Relaxed structures: BaLaN

In BaLaN, every Ba atom was replaced by Ca, Sr or Pb. Each began in the structure of BaLaN, and the atoms and the lattice relaxed within its symmetry.

BaLaN (P4/nmm), relaxed in vdW-DF3-opt1 (Quantum ESPRESSO):
{"group": "P4/nmm", "origin": 2, "cell": {"a": 4.575, "c": 8.647}, "sites": [["Ba", "2c", 0.25, 0.25, 0.666], ["La", "2c", 0.25, 0.25, 0.0993], ["N", "2a", 0.25, 0.75, 0]]}

BaLaN (P4/nmm), relaxed in SG4 (VASP):
{"group": "P4/nmm", "origin": 2, "cell": {"a": 4.549, "c": 8.787}, "sites": [["Ba", "2c", 0.25, 0.25, 0.6666], ["La", "2c", 0.25, 0.25, 0.0968], ["N", "2a", 0.25, 0.75, 0]]}

BaLaN (P4/nmm), relaxed in r2SCANh (VASP):
{"group": "P4/nmm", "origin": 2, "cell": {"a": 4.624, "c": 9.145}, "sites": [["Ba", "2c", 0.25, 0.25, 0.667], ["La", "2c", 0.25, 0.25, 0.0899], ["N", "2a", 0.25, 0.75, 0]]}

BaLaN (P4/nmm), relaxed in optB88-vdW (SIESTA):
{"group": "P4/nmm", "origin": 2, "cell": {"a": 4.622, "c": 8.631}, "sites": [["Ba", "2c", 0.25, 0.25, 0.6645], ["La", "2c", 0.25, 0.25, 0.1005], ["N", "2a", 0.25, 0.75, 0]]}

CaLaN (P4/nmm), unstable to distortion according to a learned potential, relaxed in PBEsol (VASP):
{"group": "P4/nmm", "origin": 2, "cell": {"a": 4.481, "c": 7.769}, "sites": [["Ca", "2c", 0.25, 0.25, 0.6437], ["La", "2c", 0.25, 0.25, 0.1162], ["N", "2a", 0.25, 0.75, 0]]}

CaLaN (P4/nmm), unstable to distortion according to a learned potential, relaxed in SG4 (VASP):
{"group": "P4/nmm", "origin": 2, "cell": {"a": 4.481, "c": 7.862}, "sites": [["Ca", "2c", 0.25, 0.25, 0.6429], ["La", "2c", 0.25, 0.25, 0.1139], ["N", "2a", 0.25, 0.75, 0]]}

CaLaN (P4/nmm), unstable to distortion according to a learned potential, relaxed in optB88-vdW (SIESTA):
{"group": "P4/nmm", "origin": 2, "cell": {"a": 4.538, "c": 7.532}, "sites": [["Ca", "2c", 0.25, 0.25, 0.6473], ["La", "2c", 0.25, 0.25, 0.124], ["N", "2a", 0.25, 0.75, 0]]}

SrLaN (P4/nmm), unstable to distortion according to a learned potential, relaxed in PBEsol (VASP):
{"group": "P4/nmm", "origin": 2, "cell": {"a": 4.529, "c": 8.493}, "sites": [["La", "2c", 0.25, 0.25, 0.1013], ["N", "2a", 0.25, 0.75, 0], ["Sr", "2c", 0.25, 0.25, 0.6534]]}

SrLaN (P4/nmm), unstable to distortion according to a learned potential, relaxed in SG4 (VASP):
{"group": "P4/nmm", "origin": 2, "cell": {"a": 4.529, "c": 8.596}, "sites": [["La", "2c", 0.25, 0.25, 0.0995], ["N", "2a", 0.25, 0.75, 0], ["Sr", "2c", 0.25, 0.25, 0.653]]}

SrLaN (P4/nmm), unstable to distortion according to a learned potential, relaxed in r2SCANh (VASP):
{"group": "P4/nmm", "origin": 2, "cell": {"a": 4.591, "c": 8.763}, "sites": [["La", "2c", 0.25, 0.25, 0.0956], ["N", "2a", 0.25, 0.75, 0], ["Sr", "2c", 0.25, 0.25, 0.6523]]}

SrLaN (P4/nmm), unstable to distortion according to a learned potential, relaxed in optB88-vdW (SIESTA):
{"group": "P4/nmm", "origin": 2, "cell": {"a": 4.59, "c": 8.34}, "sites": [["La", "2c", 0.25, 0.25, 0.1057], ["N", "2a", 0.25, 0.75, 0], ["Sr", "2c", 0.25, 0.25, 0.6518]]}

PbLaN (P4/nmm), relaxed in PBEsol (VASP):
{"group": "P4/nmm", "origin": 2, "cell": {"a": 4.203, "c": 8.48}, "sites": [["La", "2c", 0.25, 0.25, 0.1258], ["N", "2a", 0.25, 0.75, 0], ["Pb", "2c", 0.25, 0.25, 0.5831]]}

PbLaN (P4/nmm), relaxed in vdW-DF3-opt1 (Quantum ESPRESSO):
{"group": "P4/nmm", "origin": 2, "cell": {"a": 4.241, "c": 8.375}, "sites": [["La", "2c", 0.25, 0.25, 0.1269], ["N", "2a", 0.25, 0.75, 0], ["Pb", "2c", 0.25, 0.25, 0.5848]]}

PbLaN (P4/nmm), relaxed in SG4 (VASP):
{"group": "P4/nmm", "origin": 2, "cell": {"a": 4.198, "c": 8.432}, "sites": [["La", "2c", 0.25, 0.25, 0.1262], ["N", "2a", 0.25, 0.75, 0], ["Pb", "2c", 0.25, 0.25, 0.5851]]}

PbLaN (P4/nmm), relaxed in optB88-vdW (SIESTA):
{"group": "P4/nmm", "origin": 2, "cell": {"a": 4.308, "c": 8.494}, "sites": [["La", "2c", 0.25, 0.25, 0.1251], ["N", "2a", 0.25, 0.75, 0], ["Pb", "2c", 0.25, 0.25, 0.5853]]}

CaLaN (P4/nmm), held on the lattice of BaLaN, relaxed in r2SCAN (VASP):
{"group": "P4/nmm", "origin": 2, "cell": {"a": 4.623, "c": 9.072}, "sites": [["Ca", "2c", 0.25, 0.25, 0.631], ["La", "2c", 0.25, 0.25, 0.0922], ["N", "2a", 0.25, 0.75, 0]]}

CaLaN (P4/nmm), held on the lattice of BaLaN, relaxed in PBEsol (VASP):
{"group": "P4/nmm", "origin": 2, "cell": {"a": 4.551, "c": 8.763}, "sites": [["Ca", "2c", 0.25, 0.25, 0.6351], ["La", "2c", 0.25, 0.25, 0.0977], ["N", "2a", 0.25, 0.75, 0]]}

CaLaN (P4/nmm), held on the lattice of BaLaN, relaxed in SG4 (VASP):
{"group": "P4/nmm", "origin": 2, "cell": {"a": 4.552, "c": 8.813}, "sites": [["Ca", "2c", 0.25, 0.25, 0.6356], ["La", "2c", 0.25, 0.25, 0.0965], ["N", "2a", 0.25, 0.75, 0]]}

CaLaN (P4/nmm), held on the lattice of BaLaN, relaxed in optB88-vdW (SIESTA):
{"group": "P4/nmm", "origin": 2, "cell": {"a": 4.621, "c": 8.647}, "sites": [["Ca", "2c", 0.25, 0.25, 0.6316], ["La", "2c", 0.25, 0.25, 0.1011], ["N", "2a", 0.25, 0.75, 0]]}
